Relaxed structures: Li2ZrMoO6

Films of Li2ZrMoO6 with (11-20) faces were cut to different thicknesses. Each has the bulk's composition, and bare surfaces. Indices refer to the conventional cell of the ordered crystal (R-3). The in-plane lattice was held at the bulk's, and all atoms relaxed.

The (11-20) surface of Li2ZrMoO6 (R-3), 5.1 Å film, relaxed in LDA (VASP):
20
Lattice="7.5114 -0.0002 0 -0.7027 5.5097 0 0 0 17.4553" pbc="T T F"
O 1.427 4.467 5.681
O 4.152 4.404 6.258
Li 1.491 0.634 6.41
Mo 2.594 3.974 6.856
Li 5.83 4.17 7.125
O 2.541 2.166 7.175
O 0.008 0.247 7.333
O 5.466 2.474 7.99
O 2.307 5.058 8.259
Zr 3.935 1.425 8.7
Zr 6.981 1.33 8.755
O 0.395 3.206 9.196
O 5.45 0.281 9.465
O 3.397 2.508 10.122
O 0.863 0.588 10.28
Li 4.383 4.094 10.331
Mo 0.108 4.29 10.599
Li 1.913 2.12 11.045
O 6.061 3.86 11.198
O 1.275 3.798 11.775

The (11-20) surface of Li2ZrMoO6 (R-3), 7.6 Å film, relaxed in LDA (VASP):
30
Lattice="7.5114 -0.0002 0 -0.7027 5.5097 0 0 0 19.9838" pbc="T T F"
O 3.797 4.077 6.549
O 6.98 0.98 6.612
O 1.647 2.548 6.855
Li 5.525 0.066 7.3
Li 1.335 0.498 7.297
Zr 7.108 2.597 7.537
Mo 3.263 2.829 7.627
O 5.157 2.604 8.063
O 3.228 0.94 8.193
O -0.115 4.634 8.429
O 0.255 1.709 9.168
O 2.749 3.613 9.167
O 4.999 5.33 9.345
Li 5.084 3.246 9.822
Mo 0 0 9.992
Zr 3.756 0 9.992
Li 1.725 2.264 10.162
O 1.81 0.179 10.639
O 4.06 1.897 10.817
O 6.554 3.8 10.816
O 6.924 0.876 11.555
O 3.58 4.57 11.79
O 1.651 2.906 11.92
Mo 3.546 2.681 12.356
Zr -0.3 2.912 12.447
Li 5.474 5.012 12.687
Li 1.284 5.443 12.683
O 5.161 2.961 13.128
O 3.012 1.433 13.435
O -0.171 4.529 13.372
